Relaxed structures: ZrRuCo2B

One point defect at a time was put into ZrRuCo2B: Co vacancy; Ru-on-Co antisite. The perfect cell has 30 atoms. Its lattice was held, and the atoms relaxed.

ZrRuCo2B (P4/mmm), spin-polarized, relaxed in r2SCAN:
{"group": "P4/mmm", "cell": {"a": 3.887, "c": 4.07}, "sites": [["B", "1d", 0.5, 0.5, 0.5], ["Co", "2e", 0, 0.5, 0.5], ["Ru", "1c", 0.5, 0.5, 0], ["Zr", "1a", 0, 0, 0]]}

ZrRuCo2B (P4/mmm), spin-polarized, relaxed in PBEsol:
{"group": "P4/mmm", "cell": {"a": 3.86, "c": 4.053}, "sites": [["B", "1d", 0.5, 0.5, 0.5], ["Co", "2e", 0, 0.5, 0.5], ["Ru", "1c", 0.5, 0.5, 0], ["Zr", "1a", 0, 0, 0]]}

ZrRuCo2B (P4/mmm), spin-polarized, relaxed in r2SCAN+rVV10:
{"group": "P4/mmm", "cell": {"a": 3.876, "c": 4.061}, "sites": [["B", "1d", 0.5, 0.5, 0.5], ["Co", "2e", 0, 0.5, 0.5], ["Ru", "1c", 0.5, 0.5, 0], ["Zr", "1a", 0, 0, 0]]}

A neutral Co vacancy in ZrRuCo2B (P4/mmm), 30-atom cell, spin-polarized, relaxed in r2SCAN:
{"group": "C2/m", "cell": {"a": 11.256, "b": 7.774, "c": 9.02, "beta": 110.79}, "sites": [["B", "2a", 0, 0, 0], ["B", "2b", 0, 0.5, 0], ["B", "4i", 0.1312, 0.5, 0.6307], ["B", "4i", 0.1678, 0, 0.665], ["Co", "2c", 0, 0, 0.5], ["Co", "4g", 0, 0.2511, 0], ["Co", "4i", 0.1639, 0.5, 0.1705], ["Co", "4i", 0.1682, 0, 0.1742], ["Co", "8j", 0.1761, 0.2517, 0.6727], ["Ru", "4i", 0.0831, 0, 0.8311], ["Ru", "4i", 0.091, 0.5, 0.8373], ["Ru", "4i", 0.2434, 0, 0.4905], ["Zr", "4e", 0.25, 0.25, 0], ["Zr", "8j", 0.078, 0.2619, 0.3419]]}

A neutral Co vacancy in ZrRuCo2B (P4/mmm), 30-atom cell, spin-polarized, relaxed in PBEsol:
{"group": "C2/m", "cell": {"a": 11.193, "b": 7.719, "c": 8.978, "beta": 110.94}, "sites": [["B", "2a", 0, 0, 0], ["B", "2b", 0, 0.5, 0], ["B", "4i", 0.127, 0.5, 0.6266], ["B", "4i", 0.1682, 0, 0.6647], ["Co", "2c", 0, 0, 0.5], ["Co", "4g", 0, 0.2506, 0], ["Co", "4i", 0.1642, 0.5, 0.1704], ["Co", "4i", 0.1689, 0, 0.1749], ["Co", "8j", 0.1761, 0.2532, 0.6723], ["Ru", "4i", 0.0824, 0, 0.83], ["Ru", "4i", 0.0911, 0.5, 0.8365], ["Ru", "4i", 0.2432, 0, 0.4894], ["Zr", "4e", 0.25, 0.25, 0], ["Zr", "8j", 0.0783, 0.2614, 0.3403]]}

A neutral Co vacancy in ZrRuCo2B (P4/mmm), 30-atom cell, spin-polarized, relaxed in r2SCAN+rVV10:
{"group": "C2/m", "cell": {"a": 11.227, "b": 7.752, "c": 8.999, "beta": 110.83}, "sites": [["B", "2a", 0, 0, 0], ["B", "2b", 0, 0.5, 0], ["B", "4i", 0.1294, 0.5, 0.6289], ["B", "4i", 0.1678, 0, 0.6649], ["Co", "2c", 0, 0, 0.5], ["Co", "4g", 0, 0.251, 0], ["Co", "4i", 0.164, 0.5, 0.1704], ["Co", "4i", 0.1684, 0, 0.1744], ["Co", "8j", 0.176, 0.252, 0.6727], ["Ru", "4i", 0.083, 0, 0.831], ["Ru", "4i", 0.091, 0.5, 0.8371], ["Ru", "4i", 0.2434, 0, 0.4904], ["Zr", "4e", 0.25, 0.25, 0], ["Zr", "8j", 0.078, 0.2618, 0.3418]]}

A neutral Ru-on-Co antisite in ZrRuCo2B (P4/mmm), 30-atom cell, spin-polarized, relaxed in r2SCAN:
{"group": "C2/m", "cell": {"a": 11.256, "b": 7.774, "c": 9.02, "beta": 110.79}, "sites": [["B", "2a", 0, 0, 0], ["B", "2b", 0, 0.5, 0], ["B", "4i", 0.1665, 0, 0.667], ["B", "4i", 0.1749, 0.5, 0.6745], ["Co", "2c", 0, 0, 0.5], ["Co", "4g", 0, 0.2502, 0], ["Co", "4i", 0.1634, 0, 0.1629], ["Co", "4i", 0.1662, 0.5, 0.168], ["Co", "8j", 0.1688, 0.2491, 0.6687], ["Ru", "2d", 0, 0.5, 0.5], ["Ru", "4i", 0.0838, 0, 0.834], ["Ru", "4i", 0.0859, 0.5, 0.8372], ["Ru", "4i", 0.247, 0, 0.4985], ["Zr", "4e", 0.25, 0.25, 0], ["Zr", "8j", 0.0826, 0.2513, 0.3335]]}

A neutral Ru-on-Co antisite in ZrRuCo2B (P4/mmm), 30-atom cell, spin-polarized, relaxed in PBEsol:
{"group": "C2/m", "cell": {"a": 11.193, "b": 7.719, "c": 8.978, "beta": 110.94}, "sites": [["B", "2a", 0, 0, 0], ["B", "2b", 0, 0.5, 0], ["B", "4i", 0.1665, 0, 0.6669], ["B", "4i", 0.1751, 0.5, 0.6748], ["Co", "2c", 0, 0, 0.5], ["Co", "4g", 0, 0.2503, 0], ["Co", "4i", 0.1634, 0, 0.1626], ["Co", "4i", 0.1664, 0.5, 0.1677], ["Co", "8j", 0.1681, 0.2493, 0.6678], ["Ru", "2d", 0, 0.5, 0.5], ["Ru", "4i", 0.0839, 0, 0.834], ["Ru", "4i", 0.0854, 0.5, 0.8365], ["Ru", "4i", 0.2477, 0, 0.4989], ["Zr", "4e", 0.25, 0.25, 0], ["Zr", "8j", 0.0829, 0.2506, 0.3326]]}

A neutral Ru-on-Co antisite in ZrRuCo2B (P4/mmm), 30-atom cell, spin-polarized, relaxed in r2SCAN+rVV10:
{"group": "C2/m", "cell": {"a": 11.227, "b": 7.752, "c": 8.999, "beta": 110.83}, "sites": [["B", "2a", 0, 0, 0], ["B", "2b", 0, 0.5, 0], ["B", "4i", 0.1665, 0, 0.667], ["B", "4i", 0.1749, 0.5, 0.6745], ["Co", "2c", 0, 0, 0.5], ["Co", "4g", 0, 0.2502, 0], ["Co", "4i", 0.1633, 0, 0.1629], ["Co", "4i", 0.1662, 0.5, 0.168], ["Co", "8j", 0.1688, 0.2491, 0.6687], ["Ru", "2d", 0, 0.5, 0.5], ["Ru", "4i", 0.0838, 0, 0.834], ["Ru", "4i", 0.0859, 0.5, 0.8371], ["Ru", "4i", 0.2471, 0, 0.4986], ["Zr", "4e", 0.25, 0.25, 0], ["Zr", "8j", 0.0827, 0.2513, 0.3334]]}
